Relaxed structures: Hf2PdH2

One point defect at a time was put into Hf2PdH2: H vacancy; Pd vacancy; Hf vacancy. The perfect cell has 25 atoms. Its lattice was held, and the atoms relaxed.

Hf2PdH2 (I4/mmm), relaxed in r2SCAN:
{"group": "I4/mmm", "cell": {"a": 3.208, "c": 12.121}, "sites": [["H", "4d", 0, 0.5, 0.25], ["Hf", "4e", 0, 0, 0.3578], ["Pd", "2a", 0, 0, 0]]}

Hf2PdH2 (I4/mmm), relaxed in PBEsol:
{"group": "I4/mmm", "cell": {"a": 3.152, "c": 12.287}, "sites": [["H", "4d", 0, 0.5, 0.25], ["Hf", "4e", 0, 0, 0.3577], ["Pd", "2a", 0, 0, 0]]}

A neutral H vacancy in Hf2PdH2 (I4/mmm), 25-atom cell, relaxed in r2SCAN:
{"group": "I-4", "cell": {"a": 7.173, "c": 12.121}, "sites": [["H", "2d", 0, 0.5, 0.75], ["H", "8g", 0.0998, 0.8022, 0.2505], ["H", "8g", 0.1, 0.7997, 0.7487], ["Hf", "4e", 0, 0, 0.3594], ["Hf", "8g", 0.098, 0.3049, 0.1466], ["Hf", "8g", 0.0992, 0.299, 0.8578], ["Pd", "2a", 0, 0, 0], ["Pd", "8g", 0.0992, 0.305, 0.5]]}

A neutral H vacancy in Hf2PdH2 (I4/mmm), 25-atom cell, relaxed in PBEsol:
{"group": "I-4", "cell": {"a": 7.047, "c": 12.287}, "sites": [["H", "2d", 0, 0.5, 0.75], ["H", "8g", 0.0995, 0.8014, 0.2502], ["H", "8g", 0.1001, 0.8, 0.7488], ["Hf", "4e", 0, 0, 0.3588], ["Hf", "8g", 0.0984, 0.3045, 0.1457], ["Hf", "8g", 0.0993, 0.2992, 0.8575], ["Pd", "2a", 0, 0, 0], ["Pd", "8g", 0.0993, 0.3038, 0.5003]]}

A neutral Pd vacancy in Hf2PdH2 (I4/mmm), 25-atom cell, relaxed in r2SCAN:
{"group": "I4/m", "cell": {"a": 7.173, "c": 12.121}, "sites": [["H", "4d", 0, 0.5, 0.25], ["H", "16i", 0.1054, 0.794, 0.2482], ["Hf", "4e", 0, 0, 0.3471], ["Hf", "16i", 0.0937, 0.2983, 0.1379], ["Pd", "8h", 0.1031, 0.2795, 0.5]]}

A neutral Pd vacancy in Hf2PdH2 (I4/mmm), 25-atom cell, relaxed in PBEsol:
{"group": "I4/m", "cell": {"a": 7.047, "c": 12.287}, "sites": [["H", "4d", 0, 0.5, 0.25], ["H", "16i", 0.1054, 0.7933, 0.2482], ["Hf", "4e", 0, 0, 0.3474], ["Hf", "16i", 0.0954, 0.2979, 0.1383], ["Pd", "8h", 0.0964, 0.283, 0.5]]}

A neutral Hf vacancy in Hf2PdH2 (I4/mmm), 25-atom cell, relaxed in r2SCAN:
{"group": "I4", "cell": {"a": 7.173, "c": 12.121}, "sites": [["H", "4b", 0, 0.5, 0.3509], ["H", "8c", 0.0926, 0.8, 0.3504], ["H", "8c", 0.0993, 0.7989, 0.8463], ["Hf", "2a", 0, 0, 0.2345], ["Hf", "8c", 0.1021, 0.2979, 0.7454], ["Hf", "8c", 0.1139, 0.3051, 0.4571], ["Pd", "2a", 0, 0, 0.5968], ["Pd", "8c", 0.1057, 0.3126, 0.1031]]}

A neutral Hf vacancy in Hf2PdH2 (I4/mmm), 25-atom cell, relaxed in PBEsol:
{"group": "I4", "cell": {"a": 7.047, "c": 12.287}, "sites": [["H", "4b", 0, 0.5, 0.151], ["H", "8c", 0.0926, 0.798, 0.1512], ["H", "8c", 0.0973, 0.8038, 0.6468], ["Hf", "2a", 0, 0, 0.0376], ["Hf", "8c", 0.1016, 0.2984, 0.5447], ["Hf", "8c", 0.1156, 0.3059, 0.257], ["Pd", "2a", 0, 0, 0.3932], ["Pd", "8c", 0.1044, 0.3091, 0.9027]]}
